Hf2Au3Ga3 (Amm2)

The starting structure is that of RhZn3 (P6_3/mmc), with Zn replaced by equal parts of Au and Ga and Rh replaced by Hf in one ordered arrangement.

PBEsol: plane-wave DFT (VASP), gave the structure
MACE-MPA-0: machine-learned potential, relaxed for itself

Computing times, on virtual CPUs of a shared server
Method | k-points | One run
PBEsol (VASP) | 8×7×7 | not given
r2SCAN (GPAW) | 8×7×7 | 3.1 min on 8 CPUs
MACE-MPA-0 | n/a | under 1 s on 1 CPU
One run is the wall time to compute the 8-atom cell from scratch, at fixed geometry with those k-points, plus any analysis of its bands, orbitals and charges, which differs between methods.

A machine-learned potential finds that this structure, once disturbed, distorts and gains at least 15 meV per atom. The density of states is a broadened average over interpolated bands, and can be 20% or more from the value at the Fermi level itself. The k-mesh alone can make changes of about 3% in the density of states, so its trend here is hardly resolved.

The crystal is orthorhombic (Amm2). Its primitive cell in extended XYZ format, in Å:
8
Lattice="0 0 -4.6291 4.9934 2.9686 0 4.9934 -2.9686 0" pbc="T T T"
Ga 4.191 -1.562 -2.315
Ga 4.191 1.562 -2.315
Ga 8.327 0 0
Hf 3.301 0 0
Hf 6.644 0 -2.315
Au 1.759 0 -2.315
Au 5.768 1.463 0
Au 5.768 -1.463 0

Method | Formation energy (eV/atom) | Volume per atom (Å³) | Density of states at E_F (states/eV per atom)
PBEsol | −0.420 | 17.15 | 0.51
MACE-MPA-0 | −0.407 | 17.56 | n/a

It has no band gap in PBEsol.

At 0 K, MACE-MPA-0 finds a vibration that is very soft or unstable.